Relaxed structures: MnNi4Ge

The outermost plane of Ni on both faces of a (100) film of MnNi4Ge was replaced by Fe, Pd or Au. The film has 18 atoms in its cell. They relaxed, at the in-plane lattice that an earlier step gave it.

A (100) film of MnNi4Ge, about 11 Å thick (on the ordered crystal's own axes), spin-polarized, relaxed in PBEsol:
18
Lattice="3.4865 0 0 0 5.0641 0 0 0 23.0098" pbc="T T F"
Ni 0 0.172 6.602
Ni 0 2.694 6.591
Ge 1.743 1.445 7.725
Mn 1.743 3.974 7.739
Ni 0 0.17 9.027
Ni 0 2.732 9.031
Ni 1.743 1.469 10.246
Ni 1.743 3.971 10.27
Ge 0 0.204 11.505
Mn 0 2.736 11.505
Ni 1.743 1.501 12.74
Ni 1.743 4.003 12.764
Ni 0 0.238 13.983
Ni 0 2.741 13.979
Mn 1.743 1.499 15.271
Ge 1.743 4.028 15.284
Ni 0 0.236 16.408
Ni 0 2.778 16.418

A (100) film of MnNi4Ge, about 11 Å thick (on the ordered crystal's own axes), spin-polarized, relaxed in r2SCAN (doubtful):
18
Lattice="3.4865 0 0 0 5.0641 0 0 0 23.0098" pbc="T T F"
Ni 0 0.204 6.511
Ni 0 2.684 6.497
Ge 1.743 1.457 7.664
Mn 1.743 3.981 7.656
Ni 0 0.193 8.96
Ni 0 2.728 8.972
Ni 1.743 1.459 10.221
Ni 1.743 3.996 10.243
Ge 0 0.204 11.505
Mn 0 2.736 11.505
Ni 1.743 1.477 12.767
Ni 1.743 4.013 12.789
Ni 0 0.215 14.05
Ni 0 2.744 14.038
Ge 1.743 4.015 15.346
Mn 1.743 1.491 15.354
Ni 0 0.204 16.499
Ni 0 2.788 16.513

A (100) film of MnNi4Ge, about 11 Å thick (on the ordered crystal's own axes), with Fe for the outermost Ni, spin-polarized, relaxed in PBEsol:
18
Lattice="3.4865 0 0 0 5.0641 0 0 0 22.8277" pbc="T T F"
Fe 0 0.026 6.442
Fe 0 2.74 6.423
Mn 1.743 3.927 7.638
Ge 1.743 1.395 7.67
Ni 0 0.121 8.906
Ni 0 2.698 8.911
Ni 1.743 1.437 10.162
Ni 1.743 3.94 10.157
Ge 0 0.204 11.414
Mn 0 2.736 11.414
Ni 1.743 1.532 12.671
Ni 1.743 4.035 12.665
Ni 0 0.287 13.922
Ni 0 2.774 13.917
Mn 1.743 1.545 15.189
Ge 1.743 4.077 15.157
Fe 0 0.382 16.386
Fe 0 2.732 16.405

A (100) film of MnNi4Ge, about 11 Å thick (on the ordered crystal's own axes), with Fe for the outermost Ni, spin-polarized, relaxed in r2SCAN (doubtful):
18
Lattice="3.4865 0 0 0 5.0641 0 0 0 22.8277" pbc="T T F"
Fe 0 0.184 6.202
Fe 0 2.717 6.198
Ge 1.743 1.442 7.62
Mn 1.743 3.971 7.576
Ni 0 0.185 8.836
Ni 0 2.722 8.847
Ni 1.743 1.442 10.137
Ni 1.743 3.985 10.13
Ge 0 0.204 11.414
Mn 0 2.736 11.414
Ni 1.743 1.487 12.697
Ni 1.743 4.03 12.691
Ni 0 0.223 13.991
Ni 0 2.75 13.98
Ge 1.743 4.03 15.207
Mn 1.743 1.501 15.252
Fe 0 0.224 16.626
Fe 0 2.755 16.63

A (100) film of MnNi4Ge, about 11 Å thick (on the ordered crystal's own axes), with Pd for the outermost Ni, spin-polarized, relaxed in PBEsol:
18
Lattice="3.4865 0 0 0 5.0641 0 0 0 22.8277" pbc="T T F"
Pd 0 0.155 6.255
Pd 0 2.677 6.254
Ge 1.743 1.426 7.682
Mn 1.743 3.955 7.682
Ni 0 0.159 8.912
Ni 0 2.713 8.925
Ni 1.743 1.455 10.167
Ni 1.743 3.966 10.173
Ge 0 0.204 11.414
Mn 0 2.736 11.414
Ni 1.743 1.507 12.655
Ni 1.743 4.017 12.66
Ni 0 0.249 13.916
Ni 0 2.759 13.903
Mn 1.743 1.517 15.146
Ge 1.743 4.046 15.145
Pd 0 0.253 16.573
Pd 0 2.795 16.574

A (100) film of MnNi4Ge, about 11 Å thick (on the ordered crystal's own axes), with Pd for the outermost Ni, spin-polarized, relaxed in r2SCAN:
18
Lattice="3.4865 0 0 0 5.0641 0 0 0 22.8277" pbc="T T F"
Pd 0 0.18 6.14
Pd 0 2.691 6.146
Ge 1.743 1.44 7.626
Mn 1.743 3.972 7.597
Ni 0 0.188 8.86
Ni 0 2.714 8.869
Ni 1.743 1.448 10.142
Ni 1.743 3.991 10.145
Ge 0 0.204 11.414
Mn 0 2.736 11.414
Ni 1.743 1.481 12.683
Ni 1.743 4.024 12.685
Ni 0 0.22 13.968
Ni 0 2.758 13.958
Mn 1.743 1.5 15.23
Ge 1.743 4.032 15.202
Pd 0 0.228 16.687
Pd 0 2.781 16.681

A (100) film of MnNi4Ge, about 11 Å thick (on the ordered crystal's own axes), with Au for the outermost Ni, spin-polarized, relaxed in PBEsol:
18
Lattice="3.4865 0 0 0 5.0641 0 0 0 22.8277" pbc="T T F"
Au 0 4.777 5.573
Au 0 2.245 6.115
Mn 1.743 3.953 7.447
Ge 1.743 1.369 7.854
Ni 0 0.109 8.875
Ni 0 2.709 8.881
Ni 1.743 3.946 10.099
Ni 1.743 1.43 10.233
Ge 0 0.204 11.414
Mn 0 2.736 11.414
Ni 1.743 4.042 12.595
Ni 1.743 1.526 12.729
Ni 0 2.764 13.946
Ni 0 0.299 13.952
Ge 1.743 4.103 14.973
Mn 1.743 1.52 15.381
Au 0 3.228 16.712
Au 0 0.695 17.255

A (100) film of MnNi4Ge, about 11 Å thick (on the ordered crystal's own axes), with Au for the outermost Ni, spin-polarized, relaxed in r2SCAN:
18
Lattice="3.4865 0 0 0 5.0641 0 0 0 22.8277" pbc="T T F"
Au 0 4.615 5.236
Au 0 2.08 6.01
Mn 1.743 3.984 7.226
Ge 1.743 1.413 7.862
Ni 0 0.138 8.828
Ni 0 2.743 8.817
Ni 1.743 3.978 10.063
Ni 1.743 1.435 10.228
Ge 0 0.204 11.414
Mn 0 2.736 11.414
Ni 1.743 4.037 12.599
Ni 1.743 1.494 12.765
Ni 0 0.27 13.999
Ni 0 2.729 14.011
Ge 1.743 4.059 14.965
Mn 1.743 1.489 15.602
Au 0 3.392 16.818
Au 0 0.857 17.591
